Crystal record: Cd2HgF6 (C2/m)

This crystal was derived from Cd2HgF6 (Immm; itself made from CdF2 by substitution) by rearranging the Cd and Hg atoms into a pattern of space group C2/m.

How was it computed?
Structure relaxed by PBEsol in the program VASP. Also run on that structure: the hybrid HSE06 (VASP). Relaxed separately: the machine-learned potential SevenNet-0+D3(BJ).

Computing times, on virtual CPUs of a shared server
Method | k-points | One run
PBEsol (VASP) | 4×4×4 | not given
GLLB-SC (GPAW) | 4×4×4 | 9.9 min on 2 CPUs
HSE06 (VASP) | 2×2×2 | not given
SevenNet-0+D3(BJ) | n/a | under 1 s on 1 CPU
One run is the wall time to compute the 18-atom cell from scratch, at fixed geometry with those k-points, plus any analysis of its bands, orbitals and charges, which differs between methods.

Spin-orbit coupling is left out of the properties listed below, though the crystal holds Hg.

Where are the atoms?
{"space_group": "C2/m (No. 12)", "abc_angstrom": [6.672, 11.556, 6.672], "angles": [90, 109.47, 90], "sites": [["F", "8j", 0.3729, 0.1667, 0.1186], ["F", "8j", 0.1201, 0.1634, 0.3697], ["F", "4i", 0.8743, 0, 0.1231], ["F", "4i", 0.6295, 0, 0.3696], ["Cd", "2c", 0, 0, 0.5], ["Cd", "2b", 0, 0.5, 0], ["Cd", "4g", 0, 0.1657, 0], ["Hg", "4h", 0, 0.3333, 0.5]]}

What is known of its stability?
At 0 K, local-orbital LDA in the program SIESTA finds no imaginary vibration at the zone centre.

What does the calculation predict?
Band gap (eV): PBEsol gives 1.96, HSE06 gives 4.13
Formation energy (eV/atom): PBEsol gives −1.919, SevenNet-0+D3(BJ) gives −1.921
Volume per atom (Å³): PBEsol gives 13.47, SevenNet-0+D3(BJ) gives 13.82
Bulk modulus (GPa): SevenNet-0+D3(BJ) gives 85

In PBEsol the gap is nearly direct in this ordered cell; the valence edge is mainly F p and Hg d; the conduction edge is mainly Hg s and Cd s.